Monoclinic Pb3Sn2Se2Te3 from first principles

The starting structure is that of PbTe (Fm-3m), with 2/5 of the Te replaced by Se and 2/5 of the Pb replaced by Sn in one ordered arrangement.

Our DFT code relaxed the cell in PBEsol, with our DFT code's soft PAW datasets, plane waves to 420 eV, Gaussian smearing of 0.1 eV. A copy was also relaxed with the hybrid HSE06 (our DFT code).

Computing times, on virtual CPUs of a shared AMD EPYC server
Method | k-points | One run
PBEsol (our DFT code) | 7×7×7 | 1.8 min on 2 CPUs
TASK (VASP) | 7×7×7 | not given
r2SCAN (our DFT code) | 7×7×7 | 76 s on 2 CPUs
HISS (our DFT code) | 7×7×7 | 72 s on 16 CPUs
HSE06 (our DFT code) | 7×7×7 | 69 s on 16 CPUs
HSE06 (VASP) | 4×4×4 | not given
One run is the wall time to compute the 10-atom cell from scratch, at fixed geometry with those k-points, plus any analysis of its bands, orbitals and charges, which differs between methods.

Spin-orbit coupling is left out of the properties listed below, though the crystal holds Pb and Te.

Property | Method and value
Band gap (eV) | PBEsol gives 0.00, HSE06 gives 0.41
Formation energy (eV/atom) | PBEsol gives −0.399, HSE06 gives −0.435
Volume per atom (Å³) | PBEsol gives 30.40, HSE06 gives 31.45
Bulk modulus (GPa) | PBEsol gives 49

It has no band gap in PBEsol. TASK in the program VASP disagrees on the band gap, giving 0.66 eV.

The polar vibrations of monochalcogenides of Ge, Sn or Pb are sensitive to the pseudopotential, the basis and, with a narrow gap or none, the k-mesh. Under one functional, two programs can differ on them by tens of cm⁻¹, and even on whether the cell is stable, so a difference between methods needn't come from the functional. At 0 K, PBEsol finds no imaginary vibration at the zone centre, though r2SCAN in our DFT code finds it unstable, with imaginary vibration at the zone centre (down to 30i cm⁻¹).

The crystal is monoclinic (C2/m). Its primitive cell in JSON:
{"lattice_angstrom": [[0.0, -4.4175, 0.0], [-7.3238, 2.2087, -0.0091], [-2.0091, 2.2087, -9.3982]], "species": ["Se", "Se", "Sn", "Sn", "Te", "Te", "Te", "Pb", "Pb", "Pb"], "fractional": [[0.4063, 0.7109, 0.1016], [0.5937, 0.2891, 0.8984], [0.5937, 0.7979, 0.3894], [0.4063, 0.2021, 0.6106], [0.0, 0.5, 0.5], [0.2071, 0.107, 0.3071], [0.7929, 0.893, 0.6929], [0.2003, 0.5861, 0.8145], [0.7997, 0.4139, 0.1855], [0.0, 0.0, 0.0]]}